Computed properties of SnGe5SSe5 (Pm)

The starting structure is that of GeSe (Fm-3m), with 1/6 of the Se replaced by S and 1/6 of the Ge replaced by Sn in one ordered arrangement.

Method
Structure relaxed by PBEsol in the program VASP. Relaxed separately: the machine-learned potential SevenNet-0.

Computing times, on virtual CPUs of a shared Intel Xeon server
Method | k-points | One run
PBEsol (VASP) | 5×8×3 | 4.1 min on 2 CPUs
r2SCAN (VASP) | 5×8×3 | 5.8 min on 4 CPUs
MS-PBEl (VASP) | 5×8×3 | 7.8 min on 2 CPUs
SevenNet-0 | n/a | under 1 s on 1 CPU
One run is the wall time to compute the 12-atom cell from scratch, at fixed geometry with those k-points, plus any analysis of its bands, orbitals and charges, which differs between methods.

The formation energy's elemental references include the S8 molecule.

Structure
Monoclinic, Pm (No. 6), with a = 6.846 Å, b = 3.938 Å, c = 9.931 Å, β = 90.3°
S 1b (0.517, 1/2, 0.491)
Ge 1a (0.994, 0, 0.011), 1a (0.334, 0, 0.680), 1a (0.660, 0, 0.358), 1b (0.503, 1/2, 0.002), 1b (0.829, 1/2, 0.676)
Se 1a (0.664, 0, 0.823), 1a (0.987, 0, 0.501), 1a (0.338, 0, 0.145), 1b (0.169, 1/2, 0.818), 1b (0.829, 1/2, 0.153)
Sn 1b (0.177, 1/2, 0.342)

Sn has 1 S at 2.75 and 5 Se at 2.84 to 3.02 Å.

Stability
At 0 K, SevenNet-0 finds no imaginary vibration in a supercell of 24 atoms.

Properties
Formation energy (eV/atom): PBEsol gives −0.270, SevenNet-0 gives −0.266
Volume per atom (Å³): PBEsol gives 22.31, SevenNet-0 gives 25.80
Bulk modulus (GPa): SevenNet-0 gives 20

It has no band gap in PBEsol.